Magnetic moments of TbMn2GaAl2 (Cmcm)

The starting structure is that of EuNi2Ga3 (Cmcm), with Eu replaced by Tb, Ni replaced by Mn, and the Ga on one of its sites replaced by Al.

VASP relaxed the atoms and the lattice in PBE, with PBE PAW potentials (Al, Mn_pv, Ga_d, Tb_3), a 520 eV cutoff, Gaussian smearing of 0.1 eV and 4×4×5 k-points along the computed cell's own vectors. The spins are collinear and spin–orbit coupling is left out, so no moment has an orbital part. An atom's moment is the part within a sphere round it, so the atoms' moments needn't add up to the cell's. In a test, such moments on V to Ni lay typically 0.2 to 0.4 μB from measured ordered moments. In a test, a search of spin orders like the one below ended with antiparallel spins for three in four known antiferromagnets, and with parallel ones for seven in eight ferromagnets.

Computing times, on virtual CPUs of a shared server
Method | k-points | Work | Runs | Total CPU time
PBE (VASP) | 4×4×5 | 1 cell of 12 atoms, relaxed | 6 | 2.1 h
A total includes any relaxation, mostly from another method's geometry, and further runs for band edges, spin states, other properties or references, whose cells and meshes can differ.

The 4f electrons of Tb are frozen in the core, as in Tb³⁺, so no computed moment includes theirs. By Hund's rules the free ion has 9 μB, from spin and orbit together, and a crystal's field can lower that. The PBE formation energy is against the pure elements, each relaxed by the same method, and has no fitted corrections. In a test on known compounds, such values lay typically 0.05 eV per atom from measured enthalpies, and over 0.18 in one case of ten. It doesn't show whether the crystal is stable against other compounds.

The crystal is orthorhombic (Cmcm). Its 12-atom cell in extended XYZ format, in Å:
12
Lattice="4.7536 -3.9853 0 4.7536 3.9853 0 0 0 5.4885" pbc="T T T"
Al 3.096 -1.8 1.372
Al 3.096 1.8 4.116
Al 6.411 1.8 4.116
Al 6.411 -1.8 1.372
Mn 2.12 0 2.744
Mn 2.12 0 0
Mn 7.387 0 2.744
Mn 7.387 0 0
Ga 4.754 -3.818 1.372
Ga 4.754 3.818 4.116
Tb 4.754 1.145 1.372
Tb 4.754 -1.145 4.116

Spin moments in μB, without the 4f electrons of Tb, in the same order of atoms:
PBE: −0.04 −0.04 −0.04 −0.04 2.44 2.44 2.44 2.44 −0.08 −0.08 −0.22 −0.22

Net spin moment of the 12-atom cell, without the 4f electrons of Tb: PBE gives 8.97 μB
Formation energy: PBE gives −0.239 eV/atom
Volume: PBE gives 17.33 Å³ per atom

In PBE the state given has parallel spins, and no gap or one of under 0.1 eV. Its spins started with sizes of 4 μB on Mn. The crystal was first relaxed from a start with parallel spins, and two other patterns of signs were then tried at that geometry. The first state is the one given. The nearest other had antiparallel spins that cancel, and lay 9 meV per atom of Mn above it. So small a difference leaves the true order open. The relaxation kept the symmetry of the atoms and their starting spins. Any distortions of under 0.02 Å were then averaged out.